Relaxed structures: BaTiTe3

Biaxial strain was applied to BaTiTe3 in the (0001) plane. Positive strain is tensile. The atoms and the rest of the lattice relaxed, so that the only stress is the imposed one.

BaTiTe3 (P63/mmc), -2% biaxial strain in the (0001) plane, relaxed in r2SCAN (VASP):
{"group": "P6_3/mmc", "cell": {"a": 7.534, "c": 6.452}, "sites": [["Ba", "2d", "1/3", "2/3", 0.75], ["Te", "6h", 0.1723, 0.3447, 0.25], ["Ti", "2a", 0, 0, 0]]}

BaTiTe3 (P63/mmc), -2% biaxial strain in the (0001) plane, relaxed in PBE (Quantum ESPRESSO):
{"group": "P6_3/mmc", "cell": {"a": 7.513, "c": 6.448}, "sites": [["Ba", "2d", "1/3", "2/3", 0.75], ["Te", "6h", 0.174, 0.3481, 0.25], ["Ti", "2a", 0, 0, 0]]}

BaTiTe3 (P63/mmc), -1% biaxial strain in the (0001) plane, relaxed in r2SCAN (VASP):
{"group": "P6_3/mmc", "cell": {"a": 7.611, "c": 6.41}, "sites": [["Ba", "2d", "1/3", "2/3", 0.75], ["Te", "6h", 0.1716, 0.3432, 0.25], ["Ti", "2a", 0, 0, 0]]}

BaTiTe3 (P63/mmc), -1% biaxial strain in the (0001) plane, relaxed in PBE (Quantum ESPRESSO):
{"group": "P6_3/mmc", "cell": {"a": 7.59, "c": 6.402}, "sites": [["Ba", "2d", "1/3", "2/3", 0.75], ["Te", "6h", 0.1733, 0.3466, 0.25], ["Ti", "2a", 0, 0, 0]]}

BaTiTe3 (P63/mmc), +1% biaxial strain in the (0001) plane, relaxed in r2SCAN (VASP):
{"group": "P6_3/mmc", "cell": {"a": 7.765, "c": 6.333}, "sites": [["Ba", "2d", "1/3", "2/3", 0.75], ["Te", "6h", 0.17, 0.34, 0.25], ["Ti", "2a", 0, 0, 0]]}

BaTiTe3 (P63/mmc), +1% biaxial strain in the (0001) plane, relaxed in PBE (Quantum ESPRESSO):
{"group": "P6_3/mmc", "cell": {"a": 7.743, "c": 6.324}, "sites": [["Ba", "2d", "1/3", "2/3", 0.75], ["Te", "6h", 0.1717, 0.3434, 0.25], ["Ti", "2a", 0, 0, 0]]}

BaTiTe3 (P63/mmc), +2% biaxial strain in the (0001) plane, relaxed in r2SCAN (VASP):
{"group": "P6_3/mmc", "cell": {"a": 7.841, "c": 6.301}, "sites": [["Ba", "2d", "1/3", "2/3", 0.75], ["Te", "6h", 0.1691, 0.3382, 0.25], ["Ti", "2a", 0, 0, 0]]}

BaTiTe3 (P63/mmc), +2% biaxial strain in the (0001) plane, relaxed in PBE (Quantum ESPRESSO):
{"group": "P6_3/mmc", "cell": {"a": 7.82, "c": 6.29}, "sites": [["Ba", "2d", "1/3", "2/3", 0.75], ["Te", "6h", 0.1708, 0.3416, 0.25], ["Ti", "2a", 0, 0, 0]]}

BaTiTe3 (P63/mmc), +2% biaxial strain in the (0001) plane, other dimensions held, relaxed in r2SCAN (VASP):
{"group": "P6_3/mmc", "cell": {"a": 7.841, "c": 6.37}, "sites": [["Ba", "2d", "1/3", "2/3", 0.75], ["Te", "6h", 0.1686, 0.3372, 0.25], ["Ti", "2a", 0, 0, 0]]}

BaTiTe3 (P63/mmc), +2% biaxial strain in the (0001) plane, other dimensions held, relaxed in PBE (Quantum ESPRESSO):
{"group": "P6_3/mmc", "cell": {"a": 7.82, "c": 6.362}, "sites": [["Ba", "2d", "1/3", "2/3", 0.75], ["Te", "6h", 0.1703, 0.3405, 0.25], ["Ti", "2a", 0, 0, 0]]}
